Relaxed structures: MgSc2Zn

One point defect at a time was put into MgSc2Zn: Mg vacancy; Sc-on-Zn antisite; O interstitial. The perfect cell has 32 atoms. Its lattice was held, and the atoms relaxed.

A neutral Mg vacancy in MgSc2Zn (P4/mmm), 32-atom cell, relaxed in r2SCAN:
{"group": "I4/mmm", "cell": {"a": 9.603, "c": 14.55}, "sites": [["Mg", "2b", 0, 0, 0.5], ["Mg", "4c", 0, 0.5, 0], ["Mg", "8h", 0.2413, 0.2413, 0.5], ["Sc", "16n", 0, 0.2452, 0.1362], ["Sc", "16n", 0, 0.2519, 0.3579], ["Zn", "4d", 0, 0.5, 0.25], ["Zn", "4e", 0, 0, 0.2505], ["Zn", "8f", 0.25, 0.25, 0.25]]}

A neutral Mg vacancy in MgSc2Zn (P4/mmm), 32-atom cell, relaxed in PBEsol:
{"group": "I4/mmm", "cell": {"a": 9.375, "c": 14.863}, "sites": [["Mg", "2b", 0, 0, 0.5], ["Mg", "4c", 0, 0.5, 0], ["Mg", "8h", 0.2437, 0.2437, 0.5], ["Sc", "16n", 0, 0.2462, 0.1396], ["Sc", "16n", 0, 0.2522, 0.3573], ["Zn", "4d", 0, 0.5, 0.25], ["Zn", "4e", 0, 0, 0.2502], ["Zn", "8f", 0.25, 0.25, 0.25]]}

A neutral Sc-on-Zn antisite in MgSc2Zn (P4/mmm), 32-atom cell, relaxed in r2SCAN:
{"group": "I4/mmm", "cell": {"a": 9.603, "c": 14.55}, "sites": [["Mg", "4d", 0, 0.5, 0.25], ["Mg", "4e", 0, 0, 0.2431], ["Mg", "8f", 0.25, 0.25, 0.25], ["Sc", "2a", 0, 0, 0], ["Sc", "16n", 0, 0.2464, 0.3918], ["Sc", "16n", 0, 0.2631, 0.1155], ["Zn", "2b", 0, 0, 0.5], ["Zn", "4c", 0, 0.5, 0], ["Zn", "8h", 0.2375, 0.2375, 0]]}

A neutral Sc-on-Zn antisite in MgSc2Zn (P4/mmm), 32-atom cell, relaxed in PBEsol:
{"group": "I4/mmm", "cell": {"a": 9.375, "c": 14.863}, "sites": [["Mg", "4d", 0, 0.5, 0.25], ["Mg", "4e", 0, 0, 0.2456], ["Mg", "8f", 0.25, 0.25, 0.25], ["Sc", "2a", 0, 0, 0], ["Sc", "16n", 0, 0.2477, 0.3933], ["Sc", "16n", 0, 0.2607, 0.1133], ["Zn", "2b", 0, 0, 0.5], ["Zn", "4c", 0, 0.5, 0], ["Zn", "8h", 0.2397, 0.2397, 0]]}

A neutral O interstitial in MgSc2Zn (P4/mmm), 32-atom cell, relaxed in r2SCAN:
{"group": "I4mm", "cell": {"a": 9.603, "c": 14.55}, "sites": [["Mg", "2a", 0, 0, 0.2545], ["Mg", "2a", 0, 0, 0.7441], ["Mg", "4b", 0, 0.5, 0.2653], ["Mg", "8c", 0.2493, 0.2493, 0.2574], ["O", "2a", 0, 0, 0.8823], ["Sc", "8d", 0, 0.2309, 0.8973], ["Sc", "8d", 0, 0.2486, 0.3988], ["Sc", "8d", 0, 0.2529, 0.6173], ["Sc", "8d", 0, 0.2604, 0.1181], ["Zn", "2a", 0, 0, 0.0387], ["Zn", "2a", 0, 0, 0.5091], ["Zn", "4b", 0, 0.5, 0.4973], ["Zn", "8c", 0.2478, 0.2478, 0.0081]]}

A neutral O interstitial in MgSc2Zn (P4/mmm), 32-atom cell, relaxed in PBEsol:
{"group": "I4mm", "cell": {"a": 9.375, "c": 14.863}, "sites": [["Mg", "2a", 0, 0, 0.2554], ["Mg", "2a", 0, 0, 0.7456], ["Mg", "4b", 0, 0.5, 0.2634], ["Mg", "8c", 0.2494, 0.2494, 0.2574], ["O", "2a", 0, 0, 0.8821], ["Sc", "8d", 0, 0.2335, 0.8993], ["Sc", "8d", 0, 0.2494, 0.4003], ["Sc", "8d", 0, 0.2519, 0.6155], ["Sc", "8d", 0, 0.2593, 0.1166], ["Zn", "2a", 0, 0, 0.035], ["Zn", "2a", 0, 0, 0.5081], ["Zn", "4b", 0, 0.5, 0.4998], ["Zn", "8c", 0.2483, 0.2483, 0.0082]]}
